Monoclinic Hf3ZrPt4Al2Bi2 from first principles

This crystal was built from Zr2Pt2AlBi (I-42d) by replacing 75% of the Zr by Hf in an ordered pattern.

Method
VASP relaxed the cell in r2SCAN, with PBE PAW potentials (Al, Zr_sv, Hf_pv, Pt, Bi_d), a 450 eV cutoff, Gaussian smearing of 0.02 eV. That geometry also served for the hybrid HSE06 (VASP). A copy was also relaxed with PBEsol (VASP).

Computing times, on virtual CPUs of a shared Intel Xeon server
Method | k-points | One run
r2SCAN (VASP) | 6×6×6 | 3.2 min on 16 CPUs
PBEsol (VASP) | 6×6×6 | 2.3 min on 6 CPUs
mBJ (VASP) | 6×6×6 | 16 min on 8 CPUs
HSE06 (VASP) | 3×3×3 | 18 min on 16 CPUs
One run is the wall time to compute the 12-atom cell from scratch, at fixed geometry with those k-points, plus any analysis of its bands, orbitals and charges, which differs between methods.

Spin-orbit coupling is left out of the properties listed below, though the crystal holds Bi and Pt.

Structure
The crystal is monoclinic (C2). Its primitive cell in POSCAR format:
Hf3ZrPt4Al2Bi2
1.0
-3.1671 3.1738 6.3183
3.1671 -3.1738 6.3183
3.1633 3.17 -6.3183
Al Hf Zr Pt Bi
2 3 1 4 2
Direct
0.7504 0.2504 0.5
0.9998 0.9998 0
0.9951 0.4951 0.5
0.7548 0.7548 0
0.2448 0.2448 0
0.5049 0.0049 0.5
0.6465 0.6222 0.5203
0.3741 0.8947 0.0174
0.1018 0.1261 0.4797
0.8773 0.3567 0.9826
0.2507 0.7507 0.5
0.4999 0.4999 0

Properties
Property | r2SCAN | HSE06 | PBEsol
Band gap (eV) | 1.01 | 1.18 | 0.88
Formation energy (eV/atom) | −0.998 | n/a | −0.881
Volume per atom (Å³) | 21.14 | n/a | 20.80
Harmonic-mean electron mass (m_e) | 0.651 | n/a | 0.636
Harmonic-mean hole mass (m_e) | 0.51 | n/a | 0.57

In r2SCAN the gap is direct; the valence edge is mainly Hf d and Pt p; the conduction edge is mainly Pt d and Hf d.

Stability
At 0 K, the machine-learned potential PET-MAD-S 1.6 finds no imaginary vibration at the zone centre.